Relaxed structures: CeCuOS

In CeCuOS, every Ce atom was replaced by La or Bi. Each began in the structure of CeCuOS, and the atoms and the lattice relaxed within its symmetry.

BiCuOS (P4/nmm), relaxed in PBEsol (our DFT code):
{"group": "P4/nmm", "origin": 2, "cell": {"a": 3.838, "c": 8.482}, "sites": [["Bi", "2c", 0.25, 0.25, 0.651], ["Cu", "2a", 0.25, 0.75, 0], ["O", "2b", 0.25, 0.75, 0.5], ["S", "2c", 0.25, 0.25, 0.1646]]}

BiCuOS (P4/nmm), relaxed in r2SCAN-L (VASP):
{"group": "P4/nmm", "origin": 2, "cell": {"a": 3.872, "c": 8.63}, "sites": [["Bi", "2c", 0.25, 0.25, 0.6482], ["Cu", "2a", 0.25, 0.75, 0], ["O", "2b", 0.25, 0.75, 0.5], ["S", "2c", 0.25, 0.25, 0.1662]]}

BiCuOS (P4/nmm), relaxed in MS-B86bl (VASP):
{"group": "P4/nmm", "origin": 2, "cell": {"a": 3.88, "c": 8.586}, "sites": [["Bi", "2c", 0.25, 0.25, 0.65], ["Cu", "2a", 0.25, 0.75, 0], ["O", "2b", 0.25, 0.75, 0.5], ["S", "2c", 0.25, 0.25, 0.1642]]}

BiCuOS (P4/nmm), relaxed in r2SCAN (our DFT code):
{"group": "P4/nmm", "origin": 2, "cell": {"a": 3.859, "c": 8.624}, "sites": [["Bi", "2c", 0.25, 0.25, 0.6475], ["Cu", "2a", 0.25, 0.75, 0], ["O", "2b", 0.25, 0.75, 0.5], ["S", "2c", 0.25, 0.25, 0.1647]]}

BiCuOS (P4/nmm), relaxed in HSE06 (our DFT code):
{"group": "P4/nmm", "origin": 2, "cell": {"a": 3.857, "c": 8.618}, "sites": [["Bi", "2c", 0.25, 0.25, 0.6463], ["Cu", "2a", 0.25, 0.75, 0], ["O", "2b", 0.25, 0.75, 0.5], ["S", "2c", 0.25, 0.25, 0.1686]]}
